Crystal record: Mn3Cr (Pmmm)

Mn3Cr was derived from Mn3Fe (Pmmm) by replacing Fe by Cr.

We optimised the atoms and lattice with plane-wave PBEsol in our DFT code, keeping the symmetry.

Computing times, on virtual CPUs of a shared Intel Xeon server
Method | k-points | One run
PBEsol (our DFT code) | 16×11×8 | 43 s on 1 CPU
RPA@PBEsol (VASP) | n/a | not given
PBEsol+DMFT (w2dynamics) | 22×16×12 | not given
One run is the wall time to compute the 4-atom cell from scratch, at fixed geometry with those k-points, plus any analysis of its bands, orbitals and charges, which differs between methods. The RPA's time for a cell covers about twenty starts of its program, on the primitive cell and several k-meshes, which count as one run. DMFT's k-points and times are for primitive cells, which can have fewer atoms, and one run covers its bands and all the iterations of its loop.

A machine-learned potential finds that this structure, once disturbed, distorts and gains at least 44 meV per atom. The properties listed below are for a state with no moment on Cr or Mn. The formation energy's elemental references include antiferromagnetic fcc Mn. The Fermi velocity is from interpolated bands, which at times puts it 10 to 20% too low. The density of states is a broadened average over interpolated bands, and can be 20% or more from the value at the Fermi level itself.

data_Mn3Cr
_symmetry_space_group_name_H-M 'Pmmm'
_symmetry_Int_Tables_number 47
_cell_length_a 2.465
_cell_length_b 3.485
_cell_length_c 4.94
_cell_angle_alpha 90
_cell_angle_beta 90
_cell_angle_gamma 90
loop_
_atom_site_label
_atom_site_fract_x
_atom_site_fract_y
_atom_site_fract_z
Mn1 0 0 0
Mn2 0.5 0.5 0.244
Cr1 0 0 0.5

Property | PBEsol
Formation energy (eV/atom) | 0.082
Volume per atom (Å³) | 10.61
Bulk modulus (GPa) | 297
Density of states at E_F (states/eV per atom) | 1.28
Shear modulus (GPa) | 106
Debye temperature from elasticity (K) | 539
Highest phonon at Γ (cm⁻¹) | 347
Mean Fermi velocity (10⁵ m/s) | 3.6

It has no band gap in PBEsol, and the states at the Fermi level are mainly Mn d. r2SCAN in our DFT code has no result, as its relaxation didn't settle in 14 steps. The hybrid HSE06 in our DFT code has no result, as it relaxes the parent to another structure. Dynamical mean-field theory (PBEsol+DMFT in w2dynamics; U = 4.5 eV and J = 0.7 eV on Cr d; U = 6 eV and J = 0.76 eV on Mn d) describes the paramagnet at 600 K. Such results depend on U and J. The paramagnet is a Fermi liquid. It has a mass enhancement of 1.6 and no large unscreened d moment.

At 0 K, PBEsol finds no imaginary vibration at the zone centre. In PBEsol it is unstable against its elements. The RPA's numerical error is about 5 meV per atom in a crystal with a clear gap and 15 in one without (40 in a magnetic metal), or at times three times that, so it doesn't resolve smaller differences. Its formation energies count from magnetic elements whose own energies can be 0.1 to 0.2 eV per atom off. In RPA@PBEsol (VASP), at the PBEsol geometry and so with some strain energy, this crystal's formation energy from the elements is 0.139 eV/atom.